Relaxed structures: TlCl

One point defect at a time was put into TlCl: Cl vacancy; Tl vacancy; Cl interstitial. The perfect cell has 32 atoms. Its lattice was held, and the atoms relaxed.

A neutral Cl vacancy in TlCl (Fm-3m), 32-atom cell, spin-polarized, relaxed in PBE (VASP):
31
Lattice="-6.5265 0 -9.2298 6.5265 9.2298 0 6.5265 -9.2298 0" pbc="T T T"
Tl 3.256 -6.867 -6.978
Tl 3.26 -2.37 -6.983
Cl 0.026 -6.91 -6.935
Tl -3.259 -2.306 -6.929
Cl 0.03 -2.334 -6.946
Cl -0.013 2.328 -6.927
Tl 3.265 2.306 -6.929
Cl -0.005 6.916 -6.95
Cl 3.247 -4.621 -4.641
Tl 6.523 -4.612 -4.619
Cl -3.258 0.007 -4.623
Tl 0.005 -0.003 -4.624
Cl 3.268 -0.001 -4.618
Tl 6.532 -0.002 -4.62
Cl 3.251 4.608 -4.597
Tl 6.519 4.611 -4.612
Tl 3.265 -6.925 -2.313
Tl 3.265 -2.309 -2.312
Cl 6.552 -2.318 -2.283
Cl 0.028 2.319 -2.313
Tl 3.259 2.344 -2.273
Cl 6.515 2.315 -2.3
Tl 3.26 6.874 -2.263
Cl 6.514 6.911 -2.296
Tl 6.629 -4.618 -0.002
Tl -0.004 -0.002 -0.009
Cl 3.25 0.024 -0.006
Tl 6.522 0.002 -0.001
Cl 9.777 -0.038 -0.005
Tl 6.481 4.617 0
Cl 9.737 4.62 -0.001

A neutral Tl vacancy in TlCl (Fm-3m), 32-atom cell, spin-polarized, relaxed in PBE (VASP):
{"group": "Im-3m", "cell": {"a": 13.053}, "sites": [["Cl", "8c", 0.25, 0.25, 0.25], ["Cl", "12d", 0, 0.25, 0.5], ["Cl", "12e", 0, 0, 0.2576], ["Tl", "6b", 0, 0, 0.5], ["Tl", "24h", 0, 0.2453, 0.2453]]}

A neutral Cl interstitial in TlCl (Fm-3m), 32-atom cell, relaxed in PBE (VASP):
{"group": "I-43m", "cell": {"a": 13.053}, "sites": [["Cl", "2a", 0, 0, 0], ["Cl", "8c", 0.1507, 0.1507, 0.8493], ["Cl", "24g", 0.1196, 0.1196, 0.371], ["Tl", "8c", 0.1298, 0.1298, 0.1298], ["Tl", "24g", 0.1199, 0.3722, 0.3722]]}
